Crystal record: CaBi2S4 (Cmcm)

This crystal was built from SrBi2S4 (Cmcm) by replacing Sr by Ca.

Structure relaxed by HSE06 in a DFT program. Also run on that structure: the hybrid DD-r2SCANH+SOC. Relaxed separately: r2SCAN.

Computing times, on virtual CPUs of a shared AMD EPYC server
Method | k-points | One run
HSE06 | 7×7×2 | 59 s on 6 CPUs
r2SCAN | 7×7×2 | 98 s on 1 CPU
r2SCAN+D4 | 7×7×2 | 44 s on 1 CPU
DD-r2SCANH+SOC | 4×4×1 | 1.8 min on 6 CPUs
One run is the wall time to compute the 14-atom cell from scratch, at fixed geometry with those k-points, plus any analysis of its bands, orbitals and charges, which differs between methods. One run of DD-r2SCANH+SOC leaves out the run for its permittivity.

A machine-learned potential finds that this structure, once disturbed, distorts and gains at least 9 meV per atom. The formation energy's elemental references include the S8 molecule. DD-r2SCANH is a dielectric-dependent global hybrid on r2SCAN, whose share of exact exchange is 1/ε∞. By the cell's electronic permittivity in r2SCAN, 1/ε∞ is 9.7%.

Property | HSE06 | r2SCAN | DD-r2SCANH+SOC
Band gap (eV) | 1.67 | 1.42 | 0.89
Formation energy (eV/atom) | −0.873 | −0.983 | n/a
Volume per atom (Å³) | 25.12 | 25.25 | n/a
Harmonic-mean electron mass (m_e) | n/a | 0.260 | n/a
Harmonic-mean hole mass (m_e) | n/a | 0.63 | n/a

In HSE06 the gap is nearly direct.

At 0 K, PBEsol in a DFT program finds it unstable, with imaginary vibration at the zone centre (down to 63i cm⁻¹).

The crystal is orthorhombic (Cmcm). Its primitive cell in POSCAR format:
CaBi2S4
1.0
1.9752 -6.5772 0
1.9752 6.5772 0
0 0 13.5336
S Ca Bi
8 2 4
Direct
0 0 0
0 0 0.5
0.5344 0.4656 0.25
0.4656 0.5344 0.75
0.7249 0.2751 0.6205
0.2751 0.7249 0.3795
0.2751 0.7249 0.1205
0.7249 0.2751 0.8795
0.8853 0.1147 0.25
0.1147 0.8853 0.75
0.6336 0.3664 0.0737
0.3664 0.6336 0.9263
0.3664 0.6336 0.5737
0.6336 0.3664 0.4263

Ca has 6 S at 2.78 to 3.01 Å; Bi has 6 S at 2.72 to 2.89 Å.